Relaxed structures: Ti2RuB2

In Ti2RuB2, every Ru atom was replaced by Ni, Cu or Ir. Each began in the structure of Ti2RuB2, and the atoms and the lattice relaxed within its symmetry.

Ti2RuB2 (P4/mbm), relaxed in optB86b-vdW (VASP):
{"group": "P4/mbm", "cell": {"a": 5.845, "c": 3.177}, "sites": [["B", "4h", 0.1096, 0.3904, 0.5], ["Ru", "2b", 0, 0, 0.5], ["Ti", "4g", 0.1779, 0.6779, 0]]}

Ti2RuB2 (P4/mbm), relaxed in rMS-RPBEl (VASP):
{"group": "P4/mbm", "cell": {"a": 5.863, "c": 3.194}, "sites": [["B", "4h", 0.1098, 0.3902, 0.5], ["Ru", "2b", 0, 0, 0.5], ["Ti", "4g", 0.1777, 0.6777, 0]]}

Ti2RuB2 (P4/mbm), relaxed in TPSS (VASP):
{"group": "P4/mbm", "cell": {"a": 5.845, "c": 3.167}, "sites": [["B", "4h", 0.1097, 0.3903, 0.5], ["Ru", "2b", 0, 0, 0.5], ["Ti", "4g", 0.1779, 0.6779, 0]]}

Ti2NiB2 (P4/mbm), relaxed in optB86b-vdW (VASP):
{"group": "P4/mbm", "cell": {"a": 5.522, "c": 3.392}, "sites": [["B", "4h", 0.1171, 0.3829, 0.5], ["Ni", "2b", 0, 0, 0.5], ["Ti", "4g", 0.1755, 0.6755, 0]]}

Ti2NiB2 (P4/mbm), relaxed in rMS-RPBEl (VASP):
{"group": "P4/mbm", "cell": {"a": 5.525, "c": 3.427}, "sites": [["B", "4h", 0.1179, 0.3821, 0.5], ["Ni", "2b", 0, 0, 0.5], ["Ti", "4g", 0.1757, 0.6757, 0]]}

Ti2NiB2 (P4/mbm), relaxed in TPSS (VASP):
{"group": "P4/mbm", "cell": {"a": 5.514, "c": 3.384}, "sites": [["B", "4h", 0.1172, 0.3828, 0.5], ["Ni", "2b", 0, 0, 0.5], ["Ti", "4g", 0.1756, 0.6756, 0]]}

Ti2CuB2 (P4/mbm), relaxed in PBEsol (our DFT code):
{"group": "P4/mbm", "cell": {"a": 5.714, "c": 3.22}, "sites": [["B", "4h", 0.1069, 0.3931, 0.5], ["Cu", "2b", 0, 0, 0.5], ["Ti", "4g", 0.1784, 0.6784, 0]]}

Ti2CuB2 (P4/mbm), relaxed in optB86b-vdW (VASP):
{"group": "P4/mbm", "cell": {"a": 5.764, "c": 3.224}, "sites": [["B", "4h", 0.1058, 0.3942, 0.5], ["Cu", "2b", 0, 0, 0.5], ["Ti", "4g", 0.1791, 0.6791, 0]]}

Ti2CuB2 (P4/mbm), relaxed in rMS-RPBEl (VASP):
{"group": "P4/mbm", "cell": {"a": 5.773, "c": 3.25}, "sites": [["B", "4h", 0.1065, 0.3935, 0.5], ["Cu", "2b", 0, 0, 0.5], ["Ti", "4g", 0.1791, 0.6791, 0]]}

Ti2CuB2 (P4/mbm), relaxed in TPSS (VASP):
{"group": "P4/mbm", "cell": {"a": 5.756, "c": 3.212}, "sites": [["B", "4h", 0.1061, 0.3939, 0.5], ["Cu", "2b", 0, 0, 0.5], ["Ti", "4g", 0.1792, 0.6792, 0]]}

Ti2IrB2 (P4/mbm), unstable to distortion according to a learned potential, relaxed in PBEsol (our DFT code):
{"group": "P4/mbm", "cell": {"a": 5.695, "c": 3.357}, "sites": [["B", "4h", 0.113, 0.387, 0.5], ["Ir", "2b", 0, 0, 0.5], ["Ti", "4g", 0.1748, 0.6748, 0]]}

Ti2IrB2 (P4/mbm), unstable to distortion according to a learned potential, relaxed in optB86b-vdW (VASP):
{"group": "P4/mbm", "cell": {"a": 5.726, "c": 3.378}, "sites": [["B", "4h", 0.1123, 0.3877, 0.5], ["Ir", "2b", 0, 0, 0.5], ["Ti", "4g", 0.1749, 0.6749, 0]]}

Ti2IrB2 (P4/mbm), unstable to distortion according to a learned potential, relaxed in rMS-RPBEl (VASP):
{"group": "P4/mbm", "cell": {"a": 5.727, "c": 3.397}, "sites": [["B", "4h", 0.1129, 0.3871, 0.5], ["Ir", "2b", 0, 0, 0.5], ["Ti", "4g", 0.1753, 0.6753, 0]]}

Ti2IrB2 (P4/mbm), unstable to distortion according to a learned potential, relaxed in TPSS (VASP):
{"group": "P4/mbm", "cell": {"a": 5.723, "c": 3.367}, "sites": [["B", "4h", 0.1125, 0.3875, 0.5], ["Ir", "2b", 0, 0, 0.5], ["Ti", "4g", 0.1749, 0.6749, 0]]}

Ti2NiB2 (P4/mbm), held on the lattice of Ti2RuB2, relaxed in r2SCAN (our DFT code):
{"group": "P4/mbm", "cell": {"a": 5.848, "c": 3.181}, "sites": [["B", "4h", 0.1065, 0.3935, 0.5], ["Ni", "2b", 0, 0, 0.5], ["Ti", "4g", 0.1796, 0.6796, 0]]}

Ti2NiB2 (P4/mbm), held on the lattice of Ti2RuB2, relaxed in PBEsol (our DFT code):
{"group": "P4/mbm", "cell": {"a": 5.815, "c": 3.159}, "sites": [["B", "4h", 0.1073, 0.3927, 0.5], ["Ni", "2b", 0, 0, 0.5], ["Ti", "4g", 0.1793, 0.6793, 0]]}

Ti2NiB2 (P4/mbm), held on the lattice of Ti2RuB2, relaxed in optB86b-vdW (VASP):
{"group": "P4/mbm", "cell": {"a": 5.845, "c": 3.177}, "sites": [["B", "4h", 0.1065, 0.3935, 0.5], ["Ni", "2b", 0, 0, 0.5], ["Ti", "4g", 0.1798, 0.6798, 0]]}

Ti2NiB2 (P4/mbm), held on the lattice of Ti2RuB2, relaxed in rMS-RPBEl (VASP):
{"group": "P4/mbm", "cell": {"a": 5.863, "c": 3.194}, "sites": [["B", "4h", 0.1072, 0.3928, 0.5], ["Ni", "2b", 0, 0, 0.5], ["Ti", "4g", 0.1798, 0.6798, 0]]}

Ti2NiB2 (P4/mbm), held on the lattice of Ti2RuB2, relaxed in TPSS (VASP):
{"group": "P4/mbm", "cell": {"a": 5.845, "c": 3.167}, "sites": [["B", "4h", 0.1068, 0.3932, 0.5], ["Ni", "2b", 0, 0, 0.5], ["Ti", "4g", 0.1798, 0.6798, 0]]}
